Relaxed structures: CaTiO3

A uniaxial stress strained CaTiO3 along [110]. Positive strain is tensile. The atoms and the rest of the lattice relaxed, so that the only stress is the imposed one.

CaTiO3 (I4/mcm), unstable to distortion according to a learned potential, relaxed in r2SCAN (our DFT code):
{"group": "I4/mcm", "cell": {"a": 5.362, "c": 7.778}, "sites": [["Ca", "4b", 0, 0.5, 0.25], ["O", "4a", 0, 0, 0.25], ["O", "8h", 0.1914, 0.3086, 0], ["Ti", "4c", 0, 0, 0]]}

CaTiO3 (I4/mcm), unstable to distortion according to a learned potential, relaxed in SOGGA11 (VASP):
{"group": "I4/mcm", "cell": {"a": 5.444, "c": 7.82}, "sites": [["Ca", "4b", 0, 0.5, 0.25], ["O", "4a", 0, 0, 0.25], ["O", "8h", 0.1978, 0.3022, 0], ["Ti", "4c", 0, 0, 0]]}

CaTiO3 (I4/mcm), unstable to distortion according to a learned potential, relaxed in r2SCAN+D3(BJ) (our DFT code):
{"group": "I4/mcm", "cell": {"a": 5.341, "c": 7.76}, "sites": [["Ca", "4b", 0, 0.5, 0.25], ["O", "4a", 0, 0, 0.25], ["O", "8h", 0.1905, 0.3095, 0], ["Ti", "4c", 0, 0, 0]]}

CaTiO3 (I4/mcm), -1.5% uniaxial strain along [110], relaxed in HSE06 (our DFT code):
{"group": "Fmmm", "cell": {"a": 7.462, "b": 7.588, "c": 7.78}, "sites": [["Ca", "8i", 0, 0, 0.2494], ["O", "8f", 0.25, 0.25, 0.25], ["O", "8g", 0.1926, 0, 0.5], ["O", "8h", 0, 0.1915, 0], ["Ti", "8e", 0.25, 0.25, 0]]}

CaTiO3 (I4/mcm), -1.5% uniaxial strain along [110], relaxed in PBEsol (our DFT code):
{"group": "Fmmm", "cell": {"a": 7.437, "b": 7.563, "c": 7.788}, "sites": [["Ca", "8i", 0, 0, 0.2494], ["O", "8f", 0.25, 0.25, 0.25], ["O", "8g", 0.1882, 0, 0.5], ["O", "8h", 0, 0.1868, 0], ["Ti", "8e", 0.25, 0.25, 0]]}

CaTiO3 (I4/mcm), -1.5% uniaxial strain along [110], relaxed in r2SCAN (our DFT code):
{"group": "Fmmm", "cell": {"a": 7.469, "b": 7.596, "c": 7.811}, "sites": [["Ca", "8i", 0, 0, 0.2494], ["O", "8f", 0.25, 0.25, 0.25], ["O", "8g", 0.1902, 0, 0.5], ["O", "8h", 0, 0.189, 0], ["Ti", "8e", 0.25, 0.25, 0]]}

CaTiO3 (I4/mcm), -1.5% uniaxial strain along [110], relaxed in SOGGA11 (VASP):
{"group": "Fmmm", "cell": {"a": 7.583, "b": 7.709, "c": 7.851}, "sites": [["Ca", "8i", 0, 0, 0.2498], ["O", "8f", 0.25, 0.25, 0.25], ["O", "8g", 0.1964, 0, 0.5], ["O", "8h", 0, 0.1957, 0], ["Ti", "8e", 0.25, 0.25, 0]]}

CaTiO3 (I4/mcm), -1.5% uniaxial strain along [110], relaxed in r2SCAN+D3(BJ) (our DFT code):
{"group": "Fmmm", "cell": {"a": 7.44, "b": 7.566, "c": 7.792}, "sites": [["Ca", "8i", 0, 0, 0.2494], ["O", "8f", 0.25, 0.25, 0.25], ["O", "8g", 0.1894, 0, 0.5], ["O", "8h", 0, 0.1881, 0], ["Ti", "8e", 0.25, 0.25, 0]]}

CaTiO3 (I4/mcm), -0.75% uniaxial strain along [110], relaxed in HSE06 (our DFT code):
{"group": "Fmmm", "cell": {"a": 7.519, "b": 7.582, "c": 7.763}, "sites": [["Ca", "8i", 0, 0, 0.2497], ["O", "8f", 0.25, 0.25, 0.25], ["O", "8g", 0.1932, 0, 0.5], ["O", "8h", 0, 0.1927, 0], ["Ti", "8e", 0.25, 0.25, 0]]}

CaTiO3 (I4/mcm), -0.75% uniaxial strain along [110], relaxed in PBEsol (our DFT code):
{"group": "Fmmm", "cell": {"a": 7.494, "b": 7.557, "c": 7.771}, "sites": [["Ca", "8i", 0, 0, 0.2497], ["O", "8f", 0.25, 0.25, 0.25], ["O", "8g", 0.1887, 0, 0.5], ["O", "8h", 0, 0.1881, 0], ["Ti", "8e", 0.25, 0.25, 0]]}

CaTiO3 (I4/mcm), -0.75% uniaxial strain along [110], relaxed in r2SCAN (our DFT code):
{"group": "Fmmm", "cell": {"a": 7.526, "b": 7.589, "c": 7.794}, "sites": [["Ca", "8i", 0, 0, 0.2497], ["O", "8f", 0.25, 0.25, 0.25], ["O", "8g", 0.1908, 0, 0.5], ["O", "8h", 0, 0.1902, 0], ["Ti", "8e", 0.25, 0.25, 0]]}

CaTiO3 (I4/mcm), -0.75% uniaxial strain along [110], relaxed in SOGGA11 (VASP):
{"group": "Fmmm", "cell": {"a": 7.641, "b": 7.703, "c": 7.836}, "sites": [["Ca", "8i", 0, 0, 0.2499], ["O", "8f", 0.25, 0.25, 0.25], ["O", "8g", 0.1971, 0, 0.5], ["O", "8h", 0, 0.1968, 0], ["Ti", "8e", 0.25, 0.25, 0]]}

CaTiO3 (I4/mcm), -0.75% uniaxial strain along [110], relaxed in r2SCAN+D3(BJ) (our DFT code):
{"group": "Fmmm", "cell": {"a": 7.497, "b": 7.559, "c": 7.776}, "sites": [["Ca", "8i", 0, 0, 0.2497], ["O", "8f", 0.25, 0.25, 0.25], ["O", "8g", 0.19, 0, 0.5], ["O", "8h", 0, 0.1894, 0], ["Ti", "8e", 0.25, 0.25, 0]]}

CaTiO3 (I4/mcm), +0.75% uniaxial strain along [110], relaxed in HSE06 (our DFT code):
{"group": "Fmmm", "cell": {"a": 7.569, "b": 7.633, "c": 7.73}, "sites": [["Ca", "8i", 0, 0, 0.2503], ["O", "8f", 0.25, 0.25, 0.25], ["O", "8g", 0.1949, 0, 0], ["O", "8h", 0, 0.1944, 0.5], ["Ti", "8e", 0.25, 0.25, 0]]}

CaTiO3 (I4/mcm), +0.75% uniaxial strain along [110], relaxed in PBEsol (our DFT code):
{"group": "Fmmm", "cell": {"a": 7.544, "b": 7.607, "c": 7.739}, "sites": [["Ca", "8i", 0, 0, 0.2503], ["O", "8f", 0.25, 0.25, 0.25], ["O", "8g", 0.1904, 0, 0], ["O", "8h", 0, 0.1898, 0.5], ["Ti", "8e", 0.25, 0.25, 0]]}

CaTiO3 (I4/mcm), +0.75% uniaxial strain along [110], relaxed in r2SCAN (our DFT code):
{"group": "Fmmm", "cell": {"a": 7.576, "b": 7.64, "c": 7.762}, "sites": [["Ca", "8i", 0, 0, 0.2503], ["O", "8f", 0.25, 0.25, 0.25], ["O", "8g", 0.1924, 0, 0], ["O", "8h", 0, 0.1919, 0.5], ["Ti", "8e", 0.25, 0.25, 0]]}

CaTiO3 (I4/mcm), +0.75% uniaxial strain along [110], relaxed in SOGGA11 (VASP):
{"group": "Fmmm", "cell": {"a": 7.693, "b": 7.756, "c": 7.805}, "sites": [["Ca", "8i", 0, 0, 0.2501], ["O", "8f", 0.25, 0.25, 0.25], ["O", "8g", 0.1988, 0, 0], ["O", "8h", 0, 0.1986, 0.5], ["Ti", "8e", 0.25, 0.25, 0]]}

CaTiO3 (I4/mcm), +0.75% uniaxial strain along [110], relaxed in r2SCAN+D3(BJ) (our DFT code):
{"group": "Fmmm", "cell": {"a": 7.547, "b": 7.61, "c": 7.744}, "sites": [["Ca", "8i", 0, 0, 0.2503], ["O", "8f", 0.25, 0.25, 0.25], ["O", "8g", 0.1916, 0, 0], ["O", "8h", 0, 0.1911, 0.5], ["Ti", "8e", 0.25, 0.25, 0]]}

CaTiO3 (I4/mcm), +1.5% uniaxial strain along [110], relaxed in HSE06 (our DFT code):
{"group": "Fmmm", "cell": {"a": 7.562, "b": 7.689, "c": 7.714}, "sites": [["Ca", "8i", 0, 0, 0.2506], ["O", "8f", 0.25, 0.25, 0.25], ["O", "8g", 0.1958, 0, 0], ["O", "8h", 0, 0.1949, 0.5], ["Ti", "8e", 0.25, 0.25, 0]]}

CaTiO3 (I4/mcm), +1.5% uniaxial strain along [110], relaxed in PBEsol (our DFT code):
{"group": "Fmmm", "cell": {"a": 7.538, "b": 7.664, "c": 7.724}, "sites": [["Ca", "8i", 0, 0, 0.2506], ["O", "8f", 0.25, 0.25, 0.25], ["O", "8g", 0.1914, 0, 0], ["O", "8h", 0, 0.1903, 0.5], ["Ti", "8e", 0.25, 0.25, 0]]}

CaTiO3 (I4/mcm), +1.5% uniaxial strain along [110], relaxed in r2SCAN (our DFT code):
{"group": "Fmmm", "cell": {"a": 7.57, "b": 7.697, "c": 7.746}, "sites": [["Ca", "8i", 0, 0, 0.2506], ["O", "8f", 0.25, 0.25, 0.25], ["O", "8g", 0.1934, 0, 0], ["O", "8h", 0, 0.1924, 0.5], ["Ti", "8e", 0.25, 0.25, 0]]}

CaTiO3 (I4/mcm), +1.5% uniaxial strain along [110], relaxed in r2SCAN+D3(BJ) (our DFT code):
{"group": "Fmmm", "cell": {"a": 7.541, "b": 7.667, "c": 7.728}, "sites": [["Ca", "8i", 0, 0, 0.2506], ["O", "8f", 0.25, 0.25, 0.25], ["O", "8g", 0.1927, 0, 0], ["O", "8h", 0, 0.1916, 0.5], ["Ti", "8e", 0.25, 0.25, 0]]}

CaTiO3 (I4/mcm), +1.5% uniaxial strain along [110], other dimensions held, relaxed in HSE06 (our DFT code):
{"group": "Fmmm", "cell": {"a": 7.576, "b": 7.689, "c": 7.747}, "sites": [["Ca", "8i", 0, 0, 0.2505], ["O", "8f", 0.25, 0.25, 0.25], ["O", "8g", 0.1959, 0, 0], ["O", "8h", 0, 0.1951, 0.5], ["Ti", "8e", 0.25, 0.25, 0]]}

CaTiO3 (I4/mcm), +1.5% uniaxial strain along [110], other dimensions held, relaxed in PBEsol (our DFT code):
{"group": "Fmmm", "cell": {"a": 7.55, "b": 7.664, "c": 7.755}, "sites": [["Ca", "8i", 0, 0, 0.2505], ["O", "8f", 0.25, 0.25, 0.25], ["O", "8g", 0.1915, 0, 0], ["O", "8h", 0, 0.1905, 0.5], ["Ti", "8e", 0.25, 0.25, 0]]}

CaTiO3 (I4/mcm), +1.5% uniaxial strain along [110], other dimensions held, relaxed in r2SCAN (our DFT code):
{"group": "Fmmm", "cell": {"a": 7.583, "b": 7.697, "c": 7.778}, "sites": [["Ca", "8i", 0, 0, 0.2506], ["O", "8f", 0.25, 0.25, 0.25], ["O", "8g", 0.1935, 0, 0], ["O", "8h", 0, 0.1926, 0.5], ["Ti", "8e", 0.25, 0.25, 0]]}

CaTiO3 (I4/mcm), +1.5% uniaxial strain along [110], other dimensions held, relaxed in SOGGA11 (VASP):
{"group": "Fmmm", "cell": {"a": 7.699, "b": 7.814, "c": 7.82}, "sites": [["Ca", "8i", 0, 0, 0.25], ["O", "8f", 0.25, 0.25, 0.25], ["O", "8g", 0.1999, 0, 0], ["O", "8h", 0, 0.1995, 0.5], ["Ti", "8e", 0.25, 0.25, 0]]}

CaTiO3 (I4/mcm), +1.5% uniaxial strain along [110], other dimensions held, relaxed in r2SCAN+D3(BJ) (our DFT code):
{"group": "Fmmm", "cell": {"a": 7.553, "b": 7.667, "c": 7.76}, "sites": [["Ca", "8i", 0, 0, 0.2506], ["O", "8f", 0.25, 0.25, 0.25], ["O", "8g", 0.1927, 0, 0], ["O", "8h", 0, 0.1917, 0.5], ["Ti", "8e", 0.25, 0.25, 0]]}
